Crystal record: Re2MoS5Se (Cm)

This crystal was derived from W2MoS5Se (Cm; itself made from WS2 by substitution) by replacing W by Re.

Structure relaxed by r2SCAN+D3(BJ) in our DFT code. Relaxed separately: the hybrid HSE06+D3(BJ) (our DFT code) and rVV10 (our DFT code).

Computing times, on virtual CPUs of a shared AMD EPYC server
Method | k-points | One run
r2SCAN+D3(BJ) (our DFT code) | 10×5×10 | 2.3 min on 2 CPUs
rVV10 (our DFT code) | 10×5×10 | 2.4 min on 1 CPU
r2SCAN (our DFT code) | 10×5×10 | 2.9 min on 1 CPU
SCAN+rVV10 (VASP) | 10×5×10 | not given
HISS (our DFT code) | 5×3×5 | 2.3 min on 2 CPUs
HSE06+D3(BJ) (our DFT code) | 10×5×10 | 1.7 min on 12 CPUs
PBEsol+DMFT (w2dynamics) | 12×6×12 | not given
One run is the wall time to compute the 9-atom cell from scratch, at fixed geometry with those k-points, plus any analysis of its bands, orbitals and charges, which differs between methods. DMFT's k-points and times are for primitive cells, which can have fewer atoms, and one run covers its bands and all the iterations of its loop.

Spin-orbit coupling is left out of the properties listed below, though the crystal holds Re. The formation energy's elemental references include the S8 molecule. HSE06+D3(BJ) (our DFT code): In tests on layered crystals, this functional made a layer's own lattice about 1% too small, and put the layers about 3% too close.

The crystal is monoclinic (Cm). Its primitive cell in extended XYZ format, in Å:
9
Lattice="0 3.0921 0 -1.9339 0 6.1994 8.6061 -1.546 -0.0294" pbc="T T T"
S 1.93 0 4.766
S 3.894 0 1.336
S 4.794 1.546 4.569
S 6.709 1.546 1.491
S -1.027 1.546 4.594
Se 0.934 1.546 1.746
Mo 6.642 1.546 6.151
Re 3.98 0 6.127
Re 0.702 1.546 6.164

Property | Method and value
Band gap (eV) | r2SCAN+D3(BJ) gives 0.31, HSE06+D3(BJ) gives 0.73, rVV10 gives 0.15
Formation energy (eV/atom) | r2SCAN+D3(BJ) gives −0.640, HSE06+D3(BJ) gives −0.664, rVV10 gives −0.545
Volume per atom (Å³) | r2SCAN+D3(BJ) gives 18.31, HSE06+D3(BJ) gives 17.07, rVV10 gives 18.97
Bulk modulus (GPa) | rVV10 gives 54

In r2SCAN+D3(BJ) the gap is indirect; the valence edge is mainly Re d. The hybrid HISS in our DFT code disagrees on the band gap, giving 1.04 eV. The machine-learned potential PET-OMAD-S+D3(BJ) disagrees on the bulk modulus, giving 74 GPa. Dynamical mean-field theory (PBEsol+DMFT in w2dynamics; U = 3.2 eV and J = 0.53 eV on Mo d; a static U of 3 eV on S p and 3 eV on Se p) describes the paramagnet at 600 K. Such results depend on U and J, and some true Mott insulators stay metals. The paramagnet is a semimetal, or has a gap too narrow to survive at this temperature. It has no large unscreened d moment.

At 0 K, r2SCAN+D3(BJ) finds no imaginary vibration at the zone centre.